Relaxed structures: ScMn6Ge6

A uniaxial stress strained ScMn6Ge6 along [1-100]. Positive strain is tensile. The atoms and the rest of the lattice relaxed, so that the only stress is the imposed one.

ScMn6Ge6 (P6/mmm), +1% uniaxial strain along [1-100], spin-polarized, relaxed in PBE (Quantum ESPRESSO):
{"group": "Cmmm", "cell": {"a": 5.112, "b": 8.963, "c": 8.085}, "sites": [["Ge", "4i", 0, 0.3335, 0], ["Ge", "4j", 0, 0.3332, 0.5], ["Ge", "4k", 0, 0, 0.1614], ["Mn", "4l", 0, 0.5, 0.2507], ["Mn", "8m", 0.25, 0.25, 0.2505], ["Sc", "2d", 0, 0, 0.5]]}

ScMn6Ge6 (P6/mmm), +2% uniaxial strain along [1-100], spin-polarized, relaxed in PBE (Quantum ESPRESSO):
{"group": "Cmmm", "cell": {"a": 5.102, "b": 9.052, "c": 8.072}, "sites": [["Ge", "4i", 0, 0.3337, 0], ["Ge", "4j", 0, 0.3331, 0.5], ["Ge", "4k", 0, 0, 0.1613], ["Mn", "4l", 0, 0.5, 0.2508], ["Mn", "8m", 0.25, 0.25, 0.2504], ["Sc", "2d", 0, 0, 0.5]]}

ScMn6Ge6 (P6/mmm), +3% uniaxial strain along [1-100], spin-polarized, relaxed in PBE (Quantum ESPRESSO):
{"group": "Cmmm", "cell": {"a": 5.093, "b": 9.141, "c": 8.058}, "sites": [["Ge", "4i", 0, 0.3338, 0], ["Ge", "4j", 0, 0.3331, 0.5], ["Ge", "4k", 0, 0, 0.1612], ["Mn", "4l", 0, 0.5, 0.2509], ["Mn", "8m", 0.25, 0.25, 0.2502], ["Sc", "2d", 0, 0, 0.5]]}

ScMn6Ge6 (P6/mmm), +3% uniaxial strain along [1-100], other dimensions held, spin-polarized, relaxed in PBE (Quantum ESPRESSO):
{"group": "Cmmm", "cell": {"a": 5.124, "b": 9.141, "c": 8.1}, "sites": [["Ge", "4i", 0, 0.3336, 0], ["Ge", "4j", 0, 0.3331, 0.5], ["Ge", "4k", 0, 0, 0.1614], ["Mn", "4l", 0, 0.5, 0.2507], ["Mn", "8m", 0.25, 0.25, 0.2502], ["Sc", "2d", 0, 0, 0.5]]}
